Orthorhombic NiPd5InSn from first principles

This crystal was built from Ni6InSn (P-6m2) by replacing 83.3% of the Ni by Pd in an ordered pattern.

Structure relaxed by r2SCAN in the program VASP. Also run on that structure: OFR2 (VASP). Relaxed separately: PBEsol (VASP) and the machine-learned potential MACE-MPA-0.

Computing times, on virtual CPUs of a shared Intel Xeon server
Method | k-points | One run
r2SCAN (VASP) | 8×8×9 | not given
r2SCAN (GPAW) | 8×8×9 | 8.3 min on 8 CPUs
PBEsol (VASP) | 8×8×9 | not given
OFR2 (VASP) | 8×8×9 | not given
MACE-MPA-0 | n/a | under 1 s on 1 CPU
One run is the wall time to compute the 8-atom cell from scratch, at fixed geometry with those k-points, plus any analysis of its bands, orbitals and charges, which differs between methods.

The properties listed below are for a state with no moment on Ni. OFR2 is an orbital-free form of r2SCAN, made for metals, which takes the density's Laplacian in place of the kinetic energy density. The density of states is a broadened average over interpolated bands, and can be 20% or more from the value at the Fermi level itself.

The crystal is orthorhombic (Amm2). Its primitive cell in POSCAR format:
NiPd5InSn
1.0
5.6336 -0.0082 0
-2.824 4.8912 0
0 0 4.5208
Pd Ni In Sn
5 1 1 1
Direct
0.4928 0.4899 0
0.9951 0.4976 0
0.4928 0.0029 0
0.8335 0.1663 0.5
0.8335 0.6672 0.5
0.3502 0.1751 0.5
0.0022 0.0011 0
0.3332 0.6666 0.5

At 0 K, MACE-MPA-0 finds no imaginary vibration in a supercell of 64 atoms. Its r2SCAN energy of mixing from Ni6InSn and Pd6InSn in the P-6m2 structure is +27 meV/atom.

Property | Method and value
Formation energy (eV/atom) | r2SCAN gives −0.393, PBEsol gives −0.414, MACE-MPA-0 gives −0.392
Volume per atom (Å³) | r2SCAN gives 15.56, PBEsol gives 15.20, MACE-MPA-0 gives 16.02
Bulk modulus (GPa) | MACE-MPA-0 gives 135
Density of states within 0.4 eV of E_F (states/eV per atom) | r2SCAN gives 0.67, PBEsol gives 0.73, OFR2 gives 0.74

It has no band gap in r2SCAN, and the states at the Fermi level are mainly Pd d and Ni d.